Relaxed structures: CoNi2Ga6

One point defect at a time was put into CoNi2Ga6: Ni vacancy; Co-on-Ni antisite; He interstitial. The perfect cell has 36 atoms. Its lattice was held, and the atoms relaxed.

A neutral Ni vacancy in CoNi2Ga6 (P-3m1), 36-atom cell, relaxed in r2SCAN:
{"group": "P3m1", "cell": {"a": 7.996, "c": 9.614}, "sites": [["Co", "1c", "2/3", "1/3", 0.0009], ["Co", "3d", 0.1622, 0.3244, 0.004], ["Ga", "1a", 0, 0, 0.0903], ["Ga", "1a", 0, 0, 0.5698], ["Ga", "1b", "1/3", "2/3", 0.4155], ["Ga", "1b", "1/3", "2/3", 0.9245], ["Ga", "1c", "2/3", "1/3", 0.2492], ["Ga", "1c", "2/3", "1/3", 0.7476], ["Ga", "3d", 0.0013, 0.5007, 0.076], ["Ga", "3d", 0.1684, 0.3368, 0.7531], ["Ga", "3d", 0.1688, 0.3375, 0.2516], ["Ga", "3d", 0.3329, 0.1665, 0.4131], ["Ga", "3d", 0.3374, 0.1687, 0.9184], ["Ga", "3d", 0.5002, 0.0004, 0.5875], ["Ni", "1b", "1/3", "2/3", 0.666], ["Ni", "3d", 0.326, 0.163, 0.6638], ["Ni", "3d", 0.5004, 0.0008, 0.3336]]}

A neutral Ni vacancy in CoNi2Ga6 (P-3m1), 36-atom cell, relaxed in PBEsol:
{"group": "P3m1", "cell": {"a": 7.979, "c": 9.579}, "sites": [["Co", "1a", 0, 0, 0.0001], ["Co", "3d", 0.0081, 0.504, 0.0041], ["Ga", "1a", 0, 0, 0.2491], ["Ga", "1a", 0, 0, 0.7472], ["Ga", "1b", "1/3", "2/3", 0.0908], ["Ga", "1b", "1/3", "2/3", 0.5701], ["Ga", "1c", "2/3", "1/3", 0.4153], ["Ga", "1c", "2/3", "1/3", 0.9251], ["Ga", "3d", 0.1653, 0.3306, 0.9188], ["Ga", "3d", 0.1678, 0.3355, 0.4121], ["Ga", "3d", 0.3331, 0.1666, 0.5874], ["Ga", "3d", 0.3342, 0.1671, 0.0762], ["Ga", "3d", 0.5008, 0.0016, 0.2524], ["Ga", "3d", 0.5012, 0.0024, 0.7529], ["Ni", "1c", "2/3", "1/3", 0.6669], ["Ni", "3d", 0.1701, 0.3402, 0.6636], ["Ni", "3d", 0.3326, 0.1663, 0.3333]]}

A neutral Ni vacancy in CoNi2Ga6 (P-3m1), 36-atom cell, relaxed in r2SCAN+rVV10:
{"group": "P3m1", "cell": {"a": 7.969, "c": 9.579}, "sites": [["Co", "1a", 0, 0, 0.0011], ["Co", "3d", 0.0094, 0.5047, 0.004], ["Ga", "1a", 0, 0, 0.2495], ["Ga", "1a", 0, 0, 0.7475], ["Ga", "1b", "1/3", "2/3", 0.0922], ["Ga", "1b", "1/3", "2/3", 0.569], ["Ga", "1c", "2/3", "1/3", 0.4151], ["Ga", "1c", "2/3", "1/3", 0.9244], ["Ga", "3d", 0.1647, 0.3293, 0.9183], ["Ga", "3d", 0.1673, 0.3346, 0.4128], ["Ga", "3d", 0.3327, 0.1664, 0.5874], ["Ga", "3d", 0.335, 0.1675, 0.0761], ["Ga", "3d", 0.5015, 0.0031, 0.2521], ["Ga", "3d", 0.5017, 0.0035, 0.7529], ["Ni", "1c", "2/3", "1/3", 0.6658], ["Ni", "3d", 0.1704, 0.3408, 0.6637], ["Ni", "3d", 0.3325, 0.1663, 0.3335]]}

A neutral Co-on-Ni antisite in CoNi2Ga6 (P-3m1), 36-atom cell, relaxed in r2SCAN:
{"group": "P3m1", "cell": {"a": 7.996, "c": 9.614}, "sites": [["Co", "1a", 0, 0, 0.3319], ["Co", "1c", "2/3", "1/3", 0.0003], ["Co", "3d", 0.167, 0.334, 0.0003], ["Ga", "1a", 0, 0, 0.0784], ["Ga", "1a", 0, 0, 0.5833], ["Ga", "1b", "1/3", "2/3", 0.4142], ["Ga", "1b", "1/3", "2/3", 0.9216], ["Ga", "1c", "2/3", "1/3", 0.2515], ["Ga", "1c", "2/3", "1/3", 0.7498], ["Ga", "3d", 0.0001, 0.5, 0.5856], ["Ga", "3d", 0.0002, 0.5001, 0.0783], ["Ga", "3d", 0.1651, 0.3303, 0.2511], ["Ga", "3d", 0.1663, 0.3325, 0.7495], ["Ga", "3d", 0.3302, 0.1651, 0.414], ["Ga", "3d", 0.3327, 0.1664, 0.9219], ["Ni", "1b", "1/3", "2/3", 0.6674], ["Ni", "3d", 0, 0.5, 0.3332], ["Ni", "3d", 0.3337, 0.1668, 0.6667]]}

A neutral Co-on-Ni antisite in CoNi2Ga6 (P-3m1), 36-atom cell, relaxed in PBEsol:
{"group": "P3m1", "cell": {"a": 7.979, "c": 9.579}, "sites": [["Co", "1a", 0, 0, 0.3319], ["Co", "1c", "2/3", "1/3", 0.0005], ["Co", "3d", 0.1669, 0.3339, 0.0002], ["Ga", "1a", 0, 0, 0.0785], ["Ga", "1a", 0, 0, 0.5836], ["Ga", "1b", "1/3", "2/3", 0.4139], ["Ga", "1b", "1/3", "2/3", 0.9217], ["Ga", "1c", "2/3", "1/3", 0.2516], ["Ga", "1c", "2/3", "1/3", 0.7498], ["Ga", "3d", 0.0003, 0.5001, 0.0783], ["Ga", "3d", 0.1652, 0.3304, 0.2511], ["Ga", "3d", 0.1663, 0.3326, 0.7494], ["Ga", "3d", 0.3303, 0.1651, 0.4138], ["Ga", "3d", 0.3328, 0.1664, 0.9221], ["Ga", "3d", 0.5, 0, 0.5857], ["Ni", "1b", "1/3", "2/3", 0.6674], ["Ni", "3d", 0.0001, 0.5, 0.3331], ["Ni", "3d", 0.3337, 0.1668, 0.6669]]}

A neutral Co-on-Ni antisite in CoNi2Ga6 (P-3m1), 36-atom cell, relaxed in r2SCAN+rVV10:
{"group": "P3m1", "cell": {"a": 7.969, "c": 9.579}, "sites": [["Co", "1a", 0, 0, 0.3319], ["Co", "1c", "2/3", "1/3", 0.0003], ["Co", "3d", 0.1669, 0.3339, 0.0003], ["Ga", "1a", 0, 0, 0.0785], ["Ga", "1a", 0, 0, 0.5833], ["Ga", "1b", "1/3", "2/3", 0.4143], ["Ga", "1b", "1/3", "2/3", 0.9216], ["Ga", "1c", "2/3", "1/3", 0.2515], ["Ga", "1c", "2/3", "1/3", 0.7496], ["Ga", "3d", 0.0001, 0.5, 0.5855], ["Ga", "3d", 0.0002, 0.5001, 0.0784], ["Ga", "3d", 0.1652, 0.3304, 0.2512], ["Ga", "3d", 0.1663, 0.3326, 0.7494], ["Ga", "3d", 0.3303, 0.1652, 0.414], ["Ga", "3d", 0.3328, 0.1664, 0.9217], ["Ni", "1b", "1/3", "2/3", 0.6675], ["Ni", "3d", 0, 0.5, 0.3332], ["Ni", "3d", 0.3336, 0.1668, 0.6667]]}

A neutral He interstitial in CoNi2Ga6 (P-3m1), 36-atom cell, relaxed in r2SCAN (doubtful: the cell's symmetry or starting geometry may have kept it from a lower structure):
37
Lattice="3.9981 -6.9249 0 3.9981 6.9249 0 0 0 9.614" pbc="T T T"
Co 4.056 0.031 0.01
Co 2.216 3.583 0.284
Ga 6.186 -0.942 0.675
Ga 4.281 2.363 0.667
Ga 4.078 -4.571 0.769
Ga 2.071 -1.114 0.938
Ga 2.062 -3.453 2.321
Ga 0.039 0.051 2.324
Ga 4.013 0.009 2.377
Ga 5.931 -3.493 2.59
Ni 6.013 -1.166 3.098
Ni 3.989 2.333 3.087
Ni 2.019 -1.142 3.208
Ni 3.981 -4.625 3.263
Ga 5.956 1.138 3.846
Ga 4.025 4.633 3.909
Ga 3.975 -2.288 4.065
Ga 2.004 1.127 4.063
Ga 5.918 -1.259 5.533
Ga 1.969 -1.172 5.524
Ga 3.871 2.294 5.525
Ga 4.016 -4.607 5.659
Ni 5.997 1.153 6.197
Ni 3.928 4.576 6.299
Ni 3.875 -2.372 6.571
Ni 1.884 1.078 6.567
Ga 7.784 -0.065 7.084
He 4.405 0.238 7.102
Ga 5.833 3.31 7.081
Ga 2.004 3.463 7.238
Ga 2.362 -0.947 8.012
Ga 6.198 1.267 8.834
Ga 4.002 4.619 8.772
Ga 4.36 -2.309 8.964
Ga 2.178 1.462 8.963
Co 2.178 -3.247 9.421
Co 0.275 0.044 9.426

A neutral He interstitial in CoNi2Ga6 (P-3m1), 36-atom cell, relaxed in PBEsol (doubtful: the cell's symmetry or starting geometry may have kept it from a lower structure):
37
Lattice="3.9896 -6.9103 0 3.9896 6.9103 0 0 0 9.5786" pbc="T T T"
Co 4.062 0.041 0.03
Co 2.211 3.577 0.262
Ga 6.187 -0.946 0.685
Ga 4.271 2.374 0.682
Ga 4.07 -4.561 0.752
Ga 2.07 -1.109 0.927
Ga 2.064 -3.439 2.312
Ga 0.048 0.053 2.313
Ga 4.006 0.011 2.387
Ga 5.937 -3.479 2.565
Ni 6.004 -1.156 3.099
Ni 3.992 2.326 3.095
Ni 3.983 -4.61 3.236
Ni 2.018 -1.138 3.197
Ga 5.963 1.143 3.842
Ga 4.018 4.624 3.89
Ga 3.968 -2.29 4.045
Ga 1.995 1.128 4.044
Ga 5.886 -1.264 5.527
Ga 1.957 -1.174 5.507
Ga 3.844 2.275 5.524
Ga 3.989 -4.608 5.633
Ni 5.962 1.138 6.191
Ni 3.91 4.561 6.272
Ni 3.856 -2.38 6.545
Ni 1.863 1.074 6.543
He 4.377 0.225 7.038
Ga 7.765 -0.073 7.053
Ga 5.814 3.305 7.052
Ga 5.98 -3.458 7.215
Ga 2.389 -0.925 7.976
Ga 4.005 4.615 8.741
Ga 6.159 1.251 8.792
Ga 4.352 -2.285 8.933
Ga 2.192 1.454 8.932
Co 2.181 -3.238 9.382
Co 0.28 0.051 9.384
